Hexagonal NdCo4B from first principles

The starting structure is Materials Project mp-3689.

Method
VASP relaxed the atoms and the lattice in PBE, with PBE PAW potentials (B, Co, Nd_3), a 520 eV cutoff, Gaussian smearing of 0.1 eV and 6×6×4 k-points along the computed cell's own vectors. The spins are collinear and spin–orbit coupling is left out, so no moment has an orbital part. An atom's moment is the part within a sphere round it, so the atoms' moments needn't add up to the cell's. In a test, such moments on V to Ni lay typically 0.2 to 0.4 μB from measured ordered moments. In a test, a search of spin orders like the one below ended with antiparallel spins for three in four known antiferromagnets, and with parallel ones for seven in eight ferromagnets.

Computing times, on virtual CPUs of a shared server
Method | k-points | Work | Runs | Total CPU time
PBE (VASP) | 6×6×4 | 1 cell of 12 atoms, relaxed | 6 | 6.8 h
A total includes any relaxation, mostly from another method's geometry, and further runs for band edges, spin states, other properties or references, whose cells and meshes can differ.

The 4f electrons of Nd are frozen in the core, as in Nd³⁺, so no computed moment includes theirs. By Hund's rules the free ion has 3.27 μB, from spin and orbit together, and a crystal's field can lower that. The PBE formation energy is against the pure elements, each relaxed by the same method, and has no fitted corrections. In a test on known compounds, such values lay typically 0.05 eV per atom from measured enthalpies, and over 0.18 in one case of ten. It doesn't show whether the crystal is stable against other compounds.

Structure
The crystal is hexagonal, P6/mmm (No. 191), with a = 5.101 Å, c = 6.820 Å. These and the sites are of the conventional cell, and the computed one has 12 atoms.

Element | Site | Position | Spin moment in PBE, without the 4f electrons of Nd (μB)
B | 2d | 1/3, 2/3, 1/2 | −0.04
Co | 2c | 1/3, 2/3, 0 | 1.68
Co | 6i | 0, 1/2, 0.2894 | 0.79
Nd | 1a | 0, 0, 0 | −0.14
Nd | 1b | 0, 0, 1/2 | −0.14

Results
Net spin moment of the 12-atom cell, without the 4f electrons of Nd: PBE gives 7.37 μB
Formation energy: PBE gives −0.216 eV/atom
Volume: PBE gives 12.81 Å³ per atom

In PBE the state given has parallel spins, and no gap or one of under 0.1 eV. Its spins started with sizes of 2.5 μB on Co. The crystal was first relaxed from a start with parallel spins, and two other patterns of signs were then tried at that geometry. The first state is the one given. The nearest other had antiparallel spins that cancel, and lay 23 meV per atom of Co above it. An order that wasn't tried may lie lower. The relaxation kept the symmetry of the atoms and their starting spins. Any distortions of under 0.02 Å were then averaged out.

Experiment
The measured lattice constant a is 5.094 Å (Zlotea et al., 2002), while PBE gives 5.101 Å. The measured lattice constant c is 6.857 Å (Zlotea et al., 2002), while PBE gives 6.820 Å. The measured saturation moment per atom is 0.9667 μB (quoted by Fruhling et al., 2025; it includes the orbital moment).